Relaxed structures: WMo3Se4Te4

One point defect at a time was put into WMo3Se4Te4: Se vacancy (next to 3 Mo); W-on-Se antisite (next to 2 Mo and 1 W). The perfect cell has 24 atoms. Its lattice was held, and the atoms relaxed.

A neutral Se vacancy (next to 3 Mo) in WMo3Se4Te4 (Pmm2), 24-atom cell, relaxed in r2SCAN+rVV10:
23
Lattice="-3.4278 0 5.9135 3.4278 0 5.9135 0 13.7778 0" pbc="T T T"
Se 0 8.536 1.798
W 0 0.005 2.189
Mo 0 6.881 3.651
Se 0 1.65 4.101
Se 0 12.141 4.101
Te -1.717 5.07 4.776
Te 1.717 5.07 4.776
Te -1.682 8.676 4.791
Te 1.682 8.676 4.791
Mo -1.715 0.01 5.016
Mo 1.715 0.01 5.016
Mo -1.749 6.892 6.841
Mo 1.749 6.892 6.841
Te -1.718 1.828 7.045
Te 1.718 1.828 7.045
Te -1.713 11.969 7.041
Te 1.713 11.969 7.041
Se 0 5.252 7.74
Se 0 8.508 7.696
W 0 0.011 8.1
Mo 0 6.882 9.653
Se 0 1.655 10.012
Se 0 12.142 10.011

A neutral Se vacancy (next to 3 Mo) in WMo3Se4Te4 (Pmm2), 24-atom cell, relaxed in rVV10:
23
Lattice="-3.4825 0 6.0047 3.4825 0 6.0047 0 13.8041 0" pbc="T T T"
Se 0 8.582 1.827
W 0 0.005 2.222
Mo 0 6.89 3.701
Se 0 1.68 4.163
Se 0 12.137 4.164
Te -1.743 5.051 4.851
Te 1.743 5.051 4.851
Te -1.711 8.715 4.863
Te 1.711 8.715 4.863
Mo -1.743 0.01 5.093
Mo 1.743 0.01 5.093
Mo -1.781 6.903 6.951
Mo 1.781 6.903 6.951
Te -1.74 11.963 7.149
Te 1.74 11.963 7.149
Te -1.746 1.861 7.153
Te 1.746 1.861 7.153
Se 0 8.547 7.818
Se 0 5.233 7.859
W 0 0.011 8.225
Mo 0 6.891 9.802
Se 0 1.685 10.165
Se 0 12.139 10.165

A neutral W-on-Se antisite (next to 2 Mo and 1 W) in WMo3Se4Te4 (Pmm2), 24-atom cell, relaxed in r2SCAN+rVV10:
24
Lattice="-3.4278 0 5.9135 3.4278 0 5.9135 0 13.7778 0" pbc="T T T"
Se 0 5.306 1.745
Se 0 8.586 1.762
W 0 13.617 2.434
Mo 0 6.934 3.672
Se 0 1.729 4.117
W 0 11.966 4.306
Te -1.722 5.133 4.732
Te 1.722 5.133 4.732
Te -1.686 8.778 4.716
Te 1.686 8.778 4.716
Mo -1.625 13.705 4.945
Mo 1.625 13.705 4.945
Mo -1.708 6.962 6.753
Mo 1.708 6.962 6.753
Te -1.73 1.719 7.092
Te 1.73 1.719 7.092
Te -1.694 11.91 7.083
Te 1.694 11.91 7.083
Se 0 5.313 7.676
Se 0 8.602 7.671
W 0 13.728 8.2
Mo 0 6.971 9.585
Se 0 1.657 10.046
Se 0 12.064 10.068

A neutral W-on-Se antisite (next to 2 Mo and 1 W) in WMo3Se4Te4 (Pmm2), 24-atom cell, relaxed in rVV10:
24
Lattice="-3.4825 0 6.0047 3.4825 0 6.0047 0 13.8041 0" pbc="T T T"
Se 0 5.271 1.765
Se 0 8.608 1.781
W 0 13.673 2.473
Mo 0 6.927 3.721
Se 0 1.781 4.192
W 0 11.973 4.35
Te -1.751 5.098 4.796
Te 1.751 5.098 4.796
Te -1.713 8.804 4.78
Te 1.713 8.804 4.78
Mo -1.633 13.74 5.033
Mo 1.633 13.74 5.033
Mo -1.734 6.956 6.851
Mo 1.734 6.956 6.851
Te -1.753 1.779 7.207
Te 1.753 1.779 7.207
Te -1.724 11.924 7.211
Te 1.724 11.924 7.211
Se 0 5.276 7.787
Se 0 8.626 7.78
W 0 13.779 8.33
Mo 0 6.967 9.723
Se 0 1.691 10.221
Se 0 12.085 10.234
